Relaxed structures: Hf2CN

The amount of O in Hf2CN was varied, by putting it in place of one N atom (site 1 of 2) in cells of 32 and 16 atoms. In each cell the atoms and the lattice relaxed.

Hf2CN (C2/m), relaxed in PBE:
{"group": "C2/m", "cell": {"a": 12.302, "b": 3.208, "c": 11.102, "beta": 116.85}, "sites": [["C", "2a", 0, 0, 0], ["C", "2c", 0, 0, 0.5], ["C", "4i", 0.2498, 0.5, 0.8701], ["Hf", "4i", 0.1211, 0.5, 0.4761], ["Hf", "4i", 0.1226, 0, 0.2302], ["Hf", "4i", 0.1256, 0.5, 0.9784], ["Hf", "4i", 0.1304, 0, 0.7304], ["N", "4i", 0.0024, 0.5, 0.2516], ["N", "4i", 0.2488, 0.5, 0.3749]]}

O substituting for N (site 1 of 2) in Hf2CN (C2/m), 12.5% O, relaxed in PBE:
32
Lattice="-6.1542 1.6069 0.0194 -0.0014 6.4222 -0.0007 -1.1825 -1.6042 -9.8977" pbc="T T T"
Hf -2.822 0.001 -9.682
Hf -2.817 3.213 -9.678
C -4.9 -0.001 -8.603
C -4.897 3.216 -8.596
Hf -6.965 3.214 -7.596
Hf -6.971 6.425 -7.607
N -2.403 -0.001 -7.401
N -2.398 3.214 -7.401
Hf -4.123 1.606 -7.221
Hf -4.11 4.819 -7.212
N -6.14 1.603 -6.172
N -6.136 4.824 -6.166
Hf -2.071 0.004 -5.177
Hf -2.063 3.21 -5.179
C -3.675 1.6 -4.931
C -3.666 4.824 -4.924
Hf -5.315 6.425 -4.753
Hf -5.272 3.212 -4.694
N -1.203 1.609 -3.698
N -1.163 4.816 -3.688
Hf -3.192 1.632 -2.661
Hf -3.185 4.791 -2.66
N -4.931 3.212 -2.482
O -4.955 6.425 -2.497
Hf -0.411 0.026 -2.277
Hf -0.401 3.186 -2.276
C -2.431 3.21 -1.28
C -2.48 6.423 -1.297
Hf -4.505 3.211 -0.207
Hf -4.474 6.424 -0.153
C -6.147 4.822 0.015
C -0.007 6.417 -0.014

O substituting for N (site 1 of 2) in Hf2CN (C2/m), 25% O, relaxed in PBE:
16
Lattice="0 -3.2137 0 -6.1577 1.6068 0.0101 -1.199 1.6068 -9.8974" pbc="T T T"
Hf -2.816 0 -9.682
C -4.908 0 -8.601
Hf -6.979 0 -7.613
N -2.411 0 -7.403
Hf -4.119 1.607 -7.219
N -6.151 1.607 -6.176
Hf -2.082 0 -5.176
C -3.686 -1.607 -4.92
Hf -5.323 0 -4.753
N -1.178 -1.607 -3.685
Hf -3.177 -1.607 -2.665
O -4.953 0 -2.505
Hf -0.451 0 -2.277
C -2.475 0 -1.298
Hf -4.475 0 -0.161
C -6.15 1.607 -0.011
